Computed properties of CuInAl3GaO8 (R3m)

CuInAl3GaO8 was modelled from CuInAl4O8 (F-43m; itself made from MgAl2O4 by substitution) by replacing 25% of the Al by Ga in an ordered pattern.

We optimised the atoms and lattice with plane-wave r2SCAN in our DFT code, keeping the symmetry. We then ran G0W0@r2SCAN (VASP) on the result. For comparison we relaxed it with PBEsol (our DFT code).

Computing times, on virtual CPUs of a shared Intel Xeon server
Method | k-points | One run
r2SCAN (our DFT code) | 7×7×7 | 2.7 min on 1 CPU
PBEsol (our DFT code) | 7×7×7 | 1.7 min on 1 CPU
HSE06 (VASP) | 6×6×6 | not given
G0W0@r2SCAN (VASP) | 3×3×3 | not given
evGW0@r2SCAN (VASP) | 3×3×3 | not given
One run is the wall time to compute the 14-atom cell from scratch, at fixed geometry with those k-points, plus any analysis of its bands, orbitals and charges, which differs between methods. HSE06 (VASP) takes its exact exchange from every second k-point along each axis.

The G0W0@r2SCAN gap is rough, as its basis and k-mesh aren't fully converged. A review of the runs doubts the band gap from G0W0@r2SCAN (VASP) and evGW0@r2SCAN (VASP), as a single step from semilocal orbitals may not be sound here.

Band gap (eV): r2SCAN gives 0.17, G0W0@r2SCAN gives 1.14, PBEsol gives 0.00
Formation energy (eV/atom): r2SCAN gives −2.448, PBEsol gives −2.270
Volume per atom (Å³): r2SCAN gives 10.13, PBEsol gives 10.16
Bulk modulus (GPa): PBEsol gives 184
Shear modulus (GPa): PBEsol gives 56
Debye temperature from elasticity (K): PBEsol gives 500

The r2SCAN gap is so narrow that the bands may be crossed or inverted. The self-consistent evGW0@r2SCAN in the program VASP gives a band gap of 1.38 eV. The hybrid HSE06 in the program VASP disagrees on the band gap, giving 1.44 eV.

At 0 K, r2SCAN finds no imaginary vibration at the zone centre.

data_CuInAl3GaO8
_symmetry_space_group_name_H-M 'R3m'
_symmetry_Int_Tables_number 160
_cell_length_a 5.803
_cell_length_b 5.803
_cell_length_c 14.589
_cell_angle_alpha 90
_cell_angle_beta 90
_cell_angle_gamma 120
loop_
_atom_site_label
_atom_site_fract_x
_atom_site_fract_y
_atom_site_fract_z
O1 0.1484 0.2969 0.2175
O2 0 0 0.8939
O3 0.2912 0.1456 0.0331
O4 0 0 0.3571
Ga1 0 0 0.1292
Al1 0.325 0.1625 0.2909
Cu1 0 0 0.4917
In1 0 0 0.7536